Relaxed structures: Nb2TiC3

In Nb2TiC3, every Nb atom was replaced by Hf or Ta. Each began in the structure of Nb2TiC3, and the atoms and the lattice relaxed within its symmetry.

Nb2TiC3 (Immm), relaxed in LDA (GPAW):
{"group": "Immm", "cell": {"a": 3.091, "b": 4.368, "c": 9.268}, "sites": [["C", "2b", 0, 0.5, 0.5], ["C", "4j", 0, 0.5, 0.1631], ["Nb", "4i", 0, 0, 0.1655], ["Ti", "2c", 0, 0, 0.5]]}

Hf2TiC3 (Immm), relaxed in LDA (GPAW):
{"group": "Immm", "cell": {"a": 3.173, "b": 4.494, "c": 9.502}, "sites": [["C", "2b", 0, 0.5, 0.5], ["C", "4j", 0, 0.5, 0.1607], ["Hf", "4i", 0, 0, 0.1663], ["Ti", "2c", 0, 0, 0.5]]}

Ta2TiC3 (Immm), relaxed in LDA (GPAW):
{"group": "Immm", "cell": {"a": 3.09, "b": 4.366, "c": 9.262}, "sites": [["C", "2b", 0, 0.5, 0.5], ["C", "4j", 0, 0.5, 0.1642], ["Ta", "4i", 0, 0, 0.1652], ["Ti", "2c", 0, 0, 0.5]]}

Hf2TiC3 (Immm), held on the lattice of Nb2TiC3, relaxed in PBEsol (VASP):
{"group": "Immm", "cell": {"a": 3.114, "b": 4.4, "c": 9.334}, "sites": [["C", "2b", 0, 0.5, 0.5], ["C", "4j", 0, 0.5, 0.1602], ["Hf", "4i", 0, 0, 0.1665], ["Ti", "2c", 0, 0, 0.5]]}

Hf2TiC3 (Immm), held on the lattice of Nb2TiC3, relaxed in LDA (GPAW):
{"group": "Immm", "cell": {"a": 3.092, "b": 4.368, "c": 9.267}, "sites": [["C", "2b", 0, 0.5, 0.5], ["C", "4j", 0, 0.5, 0.1598], ["Hf", "4i", 0, 0, 0.1666], ["Ti", "2c", 0, 0, 0.5]]}
